Tetragonal Pd2AuCu3 from first principles

Pd2AuCu3 was modelled from Pd2AgCu3 (P4/mmm) by replacing Ag by Au.

How was it computed?
The DFT code relaxed the cell in r2SCAN, with the DFT code's soft PAW datasets, plane waves to 500 eV, Gaussian smearing of 0.1 eV. A copy was also relaxed with the hybrid HSE06.

Computing times, on virtual CPUs of a shared Intel Xeon server
Method | k-points | One run
r2SCAN | 13×13×5 | 89 s on 1 CPU
r2SCAN+SOC | 13×13×5 | 1.7 min on 2 CPUs
HSE06 | 11×11×4 | 62 s on 6 CPUs
HISS | 11×11×4 | 65 s on 6 CPUs
One run is the wall time to compute the 6-atom cell from scratch, at fixed geometry with those k-points, plus any analysis of its bands, orbitals and charges, which differs between methods.

The plasma energy is the unscreened one, from the bands' slopes on the Fermi surface, which was sampled on a fine grid of its own, and not on the k-mesh. It is not the plasmon's energy, which is shifted by transitions between bands. Among metals that have been measured, Drude fits to optical data mostly come within 10% of such values for simple and noble metals. They are up to about 40% lower for transition metals and their compounds, and lower still for strongly correlated ones. The mean over directions is a root mean square. Spin-orbit coupling can matter with Au: in tests on metals with 5d elements, it lowered the plasma energy by 5% typically and 17% at most. The product ρλ of resistivity and mean free path follows from the Fermi surface alone, which was sampled on a fine grid of its own, and not on the k-mesh. It assumes one mean free path λ for all electrons, and gives neither ρ nor λ by itself. The smaller it is, the less resistivity a thin film's or wire's surfaces add. As a guide to real films it is rough: among metals that have been measured, fits to resistivity against thickness match it for some, and are larger for most, at times tenfold. The mean over directions is a harmonic one. Spin-orbit coupling can matter with Au: in tests on W and Pt, it raised ρλ by 10 to 25%. HSE06 tends to make a metal's bands too wide and its moments too large, so a GGA is often nearer to measurement.

Where are the atoms?
The crystal is tetragonal, P4/mmm (No. 123), with a = 3.046 Å, c = 8.804 Å. Its sites are Cu 1c (1/2, 1/2, 0), 2h (1/2, 1/2, 0.326); Pd 2g (0, 0, 0.164); Au 1b (0, 0, 1/2).

What is known of its stability?
At 0 K, the machine-learned potential PET-OMat-S finds almost no stiffness against one strain.

What does the calculation predict?
Property | r2SCAN | HSE06
Formation energy (eV/atom) | −0.127 | −0.196
Volume per atom (Å³) | 13.61 | 13.87
Drude plasma energy (mean over directions), in eV | 5.85 | n/a
Resistivity times mean free path, ρλ (mean over directions), in 10⁻¹⁶ Ω m² | 13.0 | n/a

It has no band gap in r2SCAN. It has none in HSE06 or HISS either.